Relaxed structures: Ba2MgAu6Al

In Ba2MgAu6Al, one Ba atom in 6 was replaced by Sr or Eu. All runs used one cell of 30 atoms, in which the atoms and the lattice relaxed.

Ba2MgAu6Al (R-3m), relaxed in PBEsol:
{"group": "R-3m", "cell": {"a": 6.858, "c": 18.032}, "sites": [["Al", "3b", 0, 0, 0.5], ["Au", "18h", 0.0592, 0.5296, 0.7836], ["Ba", "6c", 0, 0, 0.2834], ["Mg", "3a", 0, 0, 0]]}

Sr substituting for Ba in Ba2MgAu6Al (R-3m), 1 in 6, relaxed in PBEsol:
30
Lattice="-6.8583 0 0 3.4292 -5.9395 0 0 0 17.9348" pbc="T T T"
Mg 0 0 0.025
Ba 0 -3.96 0.914
Au -3.429 -4.322 2.143
Au -5.457 -0.809 2.143
Au -1.401 -0.809 2.143
Al -3.429 -1.98 2.971
Au 0 -5.594 3.897
Au -1.415 -3.143 3.897
Au 1.415 -3.143 3.897
Sr 0 0 5.025
Mg 0 -3.96 5.976
Ba -3.429 -1.98 6.832
Au -1.408 -4.772 8.067
Au 1.408 -4.772 8.067
Au 0 -2.334 8.067
Al 0 0 8.914
Au -3.429 -3.609 9.84
Au -4.84 -1.165 9.84
Au -2.019 -1.165 9.84
Ba 0 -3.96 11.051
Mg -3.429 -1.98 11.949
Ba 0 0 12.842
Au -4.839 -2.794 14.057
Au -2.019 -2.794 14.057
Au -3.429 -0.351 14.057
Al 0 -3.96 14.956
Au -2.02 -5.126 15.846
Au 2.02 -5.126 15.846
Au 0 -1.627 15.846
Ba -3.429 -1.98 17.05

Eu substituting for Ba in Ba2MgAu6Al (R-3m), 1 in 6, spin-polarized, relaxed in PBEsol:
30
Lattice="-6.8514 0 0 3.4257 -5.9334 0 0 0 17.9232" pbc="T T T"
Mg 0 0 0.036
Ba 0 -3.956 0.927
Au -3.426 -4.32 2.16
Au -5.454 -0.807 2.16
Au -1.397 -0.807 2.16
Al -3.426 -1.978 2.958
Au 0 -5.595 3.916
Au -1.42 -3.136 3.916
Au 1.42 -3.136 3.916
Eu 0 0 4.949
Mg 0 -3.956 5.977
Ba -3.426 -1.978 6.809
Au -1.405 -4.767 8.059
Au 1.405 -4.767 8.059
Au 0 -2.333 8.059
Al 0 0 8.882
Au -3.426 -3.608 9.83
Au -4.838 -1.163 9.83
Au -2.014 -1.163 9.83
Ba 0 -3.956 11.043
Mg -3.426 -1.978 11.936
Ba 0 0 12.831
Au -4.836 -2.792 14.044
Au -2.015 -2.792 14.044
Au -3.426 -0.349 14.044
Al 0 -3.956 14.951
Au -2.018 -5.121 15.843
Au 2.018 -5.121 15.843
Au 0 -1.626 15.843
Ba -3.426 -1.978 17.033
